Relaxed structures: MgZnSn2O6

In MgZnSn2O6, a fraction x of the Sn atoms was replaced by Ge. Every composition used one cell of 20 atoms with 4 of these sites, and the atoms and the lattice relaxed.

MgZnSnGeO6 (R3), relaxed in PBE (VASP):
{"group": "R3", "cell": {"a": 5.192, "c": 14.074}, "sites": [["Ge", "3a", 0, 0, 0.1533], ["Mg", "3a", 0, 0, 0.6423], ["O", "9b", 0.004, 0.3744, 0.4183], ["O", "9b", 0.0073, 0.7117, 0.2435], ["Sn", "3a", 0, 0, 0.8521], ["Zn", "3a", 0, 0, 0.3668]]}
